Monoclinic RbTlIn2I3Cl from first principles

RbTlIn2I3Cl was built from RbTlIn2I4 (P2/m) by replacing 25% of the I by Cl in an ordered pattern.

PBEsol: plane-wave DFT (our DFT code), gave the structure
HSE06: hybrid DFT (our DFT code), relaxed for itself
PET-MAD-S 1.6: machine-learned potential, relaxed for itself

Computing times, on virtual CPUs of a shared AMD EPYC server
Method | k-points | One run
PBEsol (our DFT code) | 3×5×3 | 38 s on 1 CPU
mBEEF (VASP) | 3×5×3 | not given
HSE06 (our DFT code) | 2×4×2 | 1.9 min on 1 CPU
PET-MAD-S 1.6 | n/a | under 1 s on 1 CPU
One run is the wall time to compute the 8-atom cell from scratch, at fixed geometry with those k-points, plus any analysis of its bands, orbitals and charges, which differs between methods. Semilocal runs correct the energies, forces and stresses of HSE06 (our DFT code) for a coarse k-mesh, and a single run's time leaves them out.

Spin-orbit coupling is left out of the properties listed below, though the crystal holds I and Tl. The formation energy's elemental references include the I2 molecule. The HSE06 k-mesh is coarse, which can put its gap about 0.05 eV off.

The crystal is monoclinic (Pm). Its primitive cell in POSCAR format:
RbTlIn2I3Cl
1.0
8.3445 0 0.0527
0 4.8503 0
-2.7362 0 7.874
Rb In Cl I Tl
1 2 1 3 1
Direct
0.0249 0 0.9876
0.4955 0.5 0.994
0.4842 0 0.5255
0.2355 0 0.7259
0.7334 0 0.2403
0.2683 0.5 0.2658
0.7453 0.5 0.7487
0.0129 0.5 0.5122

Rb has 1 Cl at 3.21 and 5 I at 3.51 to 3.70 Å; Tl has 2 Cl at 3.22 and 4 I at 3.40 to 3.61 Å.

Property | PBEsol | HSE06 | PET-MAD-S 1.6
Band gap (eV) | 1.70 | 2.68 | n/a
Formation energy (eV/atom) | −0.903 | −0.967 | −1.053
Volume per atom (Å³) | 39.92 | 44.23 | 42.53
Bulk modulus (GPa) | 13 | 9 | 10
Harmonic-mean electron mass (m_e) | n/a | 0.420 | n/a
Harmonic-mean hole mass (m_e) | 0.34 | n/a | n/a

In PBEsol the gap is direct; the valence edge is mainly I p and In s; the conduction edge is mainly In p and Tl p. r2SCAN in the program VASP has no result, as its relaxation didn't settle in 14 steps.

At 0 K, PBEsol finds a vibration that is very soft or unstable, though HSE06 finds no imaginary vibration at the zone centre.